Computed properties of BaZrS2F2 (P4mm)

BaZrS2F2 was derived from EuZrS2F2 (P4mm; itself made from TbSF by substitution) by replacing Eu by Ba.

How was it computed?
We optimised the atoms and lattice with plane-wave PBEsol in VASP, keeping the symmetry. For comparison we relaxed it with the machine-learned potential SevenNet-0.

Computing times, on virtual CPUs of a shared server
Method | k-points | One run
PBEsol (VASP) | 10×10×5 | 2 min on 2 CPUs
SevenNet-0 | n/a | under 1 s on 1 CPU
One run is the wall time to compute the 6-atom cell from scratch, at fixed geometry with those k-points, plus any analysis of its bands, orbitals and charges, which differs between methods.

A machine-learned potential finds that this structure, once disturbed, distorts and gains at least 158 meV per atom. The formation energy's elemental references include the S8 molecule.

Where are the atoms?
The crystal is tetragonal, P4mm (No. 99), with a = 3.761 Å, c = 7.340 Å. Its sites are F 2c (0, 1/2, 0.958); S 1b (1/2, 1/2, 0.656), 1a (0, 0, 0.426); Zr 1a (0, 0, 0.770); Ba 1b (1/2, 1/2, 0.232).

What does the calculation predict?
Band gap (eV): PBEsol gives 0.20
Formation energy (eV/atom): PBEsol gives −2.496, SevenNet-0 gives −2.414
Volume per atom (Å³): PBEsol gives 17.31, SevenNet-0 gives 18.17

The PBEsol gap is so narrow that the bands may be crossed or inverted.

What is known of its stability?
At 0 K, SevenNet-0 finds a vibration that is very soft or unstable.